Relaxed structures: MgZr2Rh

A uniaxial stress strained MgZr2Rh along [110]. Positive strain is tensile. The atoms and the rest of the lattice relaxed, so that the only stress is the imposed one.

MgZr2Rh (P4mm), relaxed in HSE06 (our DFT code):
{"group": "P4mm", "cell": {"a": 3.236, "c": 7.467}, "sites": [["Mg", "1a", 0, 0, 0.0029], ["Rh", "1b", 0.5, 0.5, 0.2136], ["Zr", "1a", 0, 0, 0.4173], ["Zr", "1b", 0.5, 0.5, 0.6982]]}

MgZr2Rh (P4mm), +0.5% uniaxial strain along [110], relaxed in r2SCAN (our DFT code):
{"group": "Cmm2", "cell": {"a": 4.595, "b": 4.622, "c": 7.422}, "sites": [["Mg", "2a", 0, 0, 0.0018], ["Rh", "2b", 0, 0.5, 0.2142], ["Zr", "2a", 0, 0, 0.4165], ["Zr", "2b", 0, 0.5, 0.6994]]}

MgZr2Rh (P4mm), +0.5% uniaxial strain along [110], relaxed in PBEsol (our DFT code):
{"group": "Cmm2", "cell": {"a": 4.559, "b": 4.588, "c": 7.338}, "sites": [["Mg", "2a", 0, 0, 0.9997], ["Rh", "2b", 0, 0.5, 0.2161], ["Zr", "2a", 0, 0, 0.4174], ["Zr", "2b", 0, 0.5, 0.6987]]}

MgZr2Rh (P4mm), +0.5% uniaxial strain along [110], relaxed in MS-B86bl (VASP):
{"group": "Cmm2", "cell": {"a": 4.598, "b": 4.625, "c": 7.453}, "sites": [["Mg", "2a", 0, 0, 0.0014], ["Rh", "2b", 0, 0.5, 0.2159], ["Zr", "2a", 0, 0, 0.4166], ["Zr", "2b", 0, 0.5, 0.698]]}

MgZr2Rh (P4mm), +0.5% uniaxial strain along [110], relaxed in HSE06 (our DFT code):
{"group": "Cmm2", "cell": {"a": 4.572, "b": 4.6, "c": 7.451}, "sites": [["Mg", "2a", 0, 0, 0.0027], ["Rh", "2b", 0, 0.5, 0.2137], ["Zr", "2a", 0, 0, 0.4173], ["Zr", "2b", 0, 0.5, 0.6982]]}

MgZr2Rh (P4mm), +0.5% uniaxial strain along [110], relaxed in optB88-vdW (SIESTA):
{"group": "Cmm2", "cell": {"a": 4.606, "b": 4.633, "c": 7.397}, "sites": [["Mg", "2a", 0, 0, 0.9996], ["Rh", "2b", 0, 0.5, 0.2135], ["Zr", "2a", 0, 0, 0.4185], ["Zr", "2b", 0, 0.5, 0.7003]]}

MgZr2Rh (P4mm), +1% uniaxial strain along [110], relaxed in r2SCAN (our DFT code):
{"group": "Cmm2", "cell": {"a": 4.588, "b": 4.645, "c": 7.408}, "sites": [["Mg", "2a", 0, 0, 0.0017], ["Rh", "2b", 0, 0.5, 0.2143], ["Zr", "2a", 0, 0, 0.4165], ["Zr", "2b", 0, 0.5, 0.6994]]}

MgZr2Rh (P4mm), +1% uniaxial strain along [110], relaxed in PBEsol (our DFT code):
{"group": "Cmm2", "cell": {"a": 4.555, "b": 4.611, "c": 7.321}, "sites": [["Mg", "2a", 0, 0, 0.9995], ["Rh", "2b", 0, 0.5, 0.2162], ["Zr", "2a", 0, 0, 0.4174], ["Zr", "2b", 0, 0.5, 0.6988]]}

MgZr2Rh (P4mm), +1% uniaxial strain along [110], relaxed in MS-B86bl (VASP):
{"group": "Cmm2", "cell": {"a": 4.593, "b": 4.648, "c": 7.437}, "sites": [["Mg", "2a", 0, 0, 0.0012], ["Rh", "2b", 0, 0.5, 0.216], ["Zr", "2a", 0, 0, 0.4166], ["Zr", "2b", 0, 0.5, 0.698]]}

MgZr2Rh (P4mm), +1% uniaxial strain along [110], relaxed in HSE06 (our DFT code):
{"group": "Cmm2", "cell": {"a": 4.567, "b": 4.622, "c": 7.435}, "sites": [["Mg", "2a", 0, 0, 0.0026], ["Rh", "2b", 0, 0.5, 0.2138], ["Zr", "2a", 0, 0, 0.4173], ["Zr", "2b", 0, 0.5, 0.6982]]}

MgZr2Rh (P4mm), +1% uniaxial strain along [110], relaxed in optB88-vdW (SIESTA):
{"group": "Cmm2", "cell": {"a": 4.602, "b": 4.656, "c": 7.379}, "sites": [["Mg", "2a", 0, 0, 0.9994], ["Rh", "2b", 0, 0.5, 0.2136], ["Zr", "2a", 0, 0, 0.4185], ["Zr", "2b", 0, 0.5, 0.7003]]}

MgZr2Rh (P4mm), +1.5% uniaxial strain along [110], relaxed in r2SCAN (our DFT code):
{"group": "Cmm2", "cell": {"a": 4.583, "b": 4.668, "c": 7.394}, "sites": [["Mg", "2a", 0, 0, 0.0015], ["Rh", "2b", 0, 0.5, 0.2144], ["Zr", "2a", 0, 0, 0.4165], ["Zr", "2b", 0, 0.5, 0.6994]]}

MgZr2Rh (P4mm), +1.5% uniaxial strain along [110], relaxed in PBEsol (our DFT code):
{"group": "Cmm2", "cell": {"a": 4.55, "b": 4.633, "c": 7.305}, "sites": [["Mg", "2a", 0, 0, 0.9993], ["Rh", "2b", 0, 0.5, 0.2163], ["Zr", "2a", 0, 0, 0.4175], ["Zr", "2b", 0, 0.5, 0.6988]]}

MgZr2Rh (P4mm), +1.5% uniaxial strain along [110], relaxed in MS-B86bl (VASP):
{"group": "Cmm2", "cell": {"a": 4.589, "b": 4.671, "c": 7.421}, "sites": [["Mg", "2a", 0, 0, 0.0011], ["Rh", "2b", 0, 0.5, 0.2162], ["Zr", "2a", 0, 0, 0.4166], ["Zr", "2b", 0, 0.5, 0.698]]}

MgZr2Rh (P4mm), +1.5% uniaxial strain along [110], relaxed in HSE06 (our DFT code):
{"group": "Cmm2", "cell": {"a": 4.562, "b": 4.645, "c": 7.419}, "sites": [["Mg", "2a", 0, 0, 0.0025], ["Rh", "2b", 0, 0.5, 0.2139], ["Zr", "2a", 0, 0, 0.4173], ["Zr", "2b", 0, 0.5, 0.6982]]}

MgZr2Rh (P4mm), +1.5% uniaxial strain along [110], relaxed in optB88-vdW (SIESTA):
{"group": "Cmm2", "cell": {"a": 4.596, "b": 4.679, "c": 7.365}, "sites": [["Mg", "2a", 0, 0, 0.9992], ["Rh", "2b", 0, 0.5, 0.2138], ["Zr", "2a", 0, 0, 0.4186], ["Zr", "2b", 0, 0.5, 0.7003]]}

MgZr2Rh (P4mm), +1.5% uniaxial strain along [110], other dimensions held, relaxed in r2SCAN (our DFT code):
{"group": "Cmm2", "cell": {"a": 4.599, "b": 4.668, "c": 7.439}, "sites": [["Mg", "2a", 0, 0, 0.002], ["Rh", "2b", 0, 0.5, 0.2154], ["Zr", "2a", 0, 0, 0.4161], ["Zr", "2b", 0, 0.5, 0.6985]]}

MgZr2Rh (P4mm), +1.5% uniaxial strain along [110], other dimensions held, relaxed in PBEsol (our DFT code):
{"group": "Cmm2", "cell": {"a": 4.565, "b": 4.633, "c": 7.353}, "sites": [["Mg", "2a", 0, 0, 0.9998], ["Rh", "2b", 0, 0.5, 0.2172], ["Zr", "2a", 0, 0, 0.417], ["Zr", "2b", 0, 0.5, 0.6978]]}

MgZr2Rh (P4mm), +1.5% uniaxial strain along [110], other dimensions held, relaxed in MS-B86bl (VASP):
{"group": "Cmm2", "cell": {"a": 4.602, "b": 4.671, "c": 7.47}, "sites": [["Mg", "2a", 0, 0, 0.0017], ["Rh", "2b", 0, 0.5, 0.2168], ["Zr", "2a", 0, 0, 0.4162], ["Zr", "2b", 0, 0.5, 0.6972]]}

MgZr2Rh (P4mm), +1.5% uniaxial strain along [110], other dimensions held, relaxed in HSE06 (our DFT code):
{"group": "Cmm2", "cell": {"a": 4.577, "b": 4.645, "c": 7.466}, "sites": [["Mg", "2a", 0, 0, 0.003], ["Rh", "2b", 0, 0.5, 0.2148], ["Zr", "2a", 0, 0, 0.4169], ["Zr", "2b", 0, 0.5, 0.6972]]}

MgZr2Rh (P4mm), +1.5% uniaxial strain along [110], other dimensions held, relaxed in optB88-vdW (SIESTA):
{"group": "Cmm2", "cell": {"a": 4.61, "b": 4.679, "c": 7.415}, "sites": [["Mg", "2a", 0, 0, 0.9997], ["Rh", "2b", 0, 0.5, 0.2148], ["Zr", "2a", 0, 0, 0.4181], ["Zr", "2b", 0, 0.5, 0.6993]]}
